Trigonal Sc4CuAuZnAl from first principles

This crystal was modelled from Sc4Cu2ZnAl (R-3m) by making a 1 + 1 superlattice of Cu and Au (0001) planes ({111} on the underlying cubic axes).

Method
Structure relaxed by r2SCAN in our DFT code. Relaxed separately: the hybrid HSE06 (our DFT code) and PBEsol (our DFT code).

Computing times, on virtual CPUs of a shared AMD EPYC server
Method | k-points | One run
r2SCAN (our DFT code) | 9×9×9 | 1.9 min on 1 CPU
r2SCAN (VASP) | 9×9×9 | not given
PBEsol (our DFT code) | 9×9×9 | 79 s on 1 CPU
r2SCAN+SOC (our DFT code) | 9×9×9 | 2.3 min on 2 CPUs
TASK (VASP) | 9×9×9 | not given
HISS (our DFT code) | 9×9×9 | 69 s on 16 CPUs
HSE06 (our DFT code) | 9×9×9 | 64 s on 16 CPUs
One run is the wall time to compute the 8-atom cell from scratch, at fixed geometry with those k-points, plus any analysis of its bands, orbitals and charges, which differs between methods.

A machine-learned potential finds that this structure, once disturbed, distorts and gains at least 5 meV per atom. HSE06 tends to make a metal's bands too wide and its moments too large, so a GGA is often nearer to measurement. The density of states is a broadened average over interpolated bands, and can be 20% or more from the value at the Fermi level itself. The k-mesh alone can make changes of about 3% in the density of states, so its trend here is hardly resolved.

Properties
Property | Method and value
Formation energy (eV/atom) | r2SCAN gives −0.506, HSE06 gives −0.505, PBEsol gives −0.470
Volume per atom (Å³) | r2SCAN gives 18.63, HSE06 gives 18.90, PBEsol gives 18.17
Density of states within 0.4 eV of E_F (states/eV per atom) | r2SCAN gives 0.71, HSE06 gives 0.52, PBEsol gives 0.85

It has no band gap in r2SCAN, and the states at the Fermi level are mainly Sc d. It has none in HISS or HSE06 either.

Stability
At 0 K, the machine-learned potential MACE-MPA-0 finds a vibration that is very soft or unstable.

Structure
{"space_group": "R3m (No. 160, hexagonal axes)", "abc_angstrom": [4.722, 4.722, 23.151], "angles": [90, 90, 120], "sites": [["Al", "3a", 0, 0, 0.4988], ["Sc", "3a", 0, 0, 0.1203], ["Sc", "3a", 0, 0, 0.8753], ["Sc", "3a", 0, 0, 0.3746], ["Sc", "3a", 0, 0, 0.6292], ["Au", "3a", 0, 0, 0.2457], ["Cu", "3a", 0, 0, 0.7545], ["Zn", "3a", 0, 0, 0.0015]]}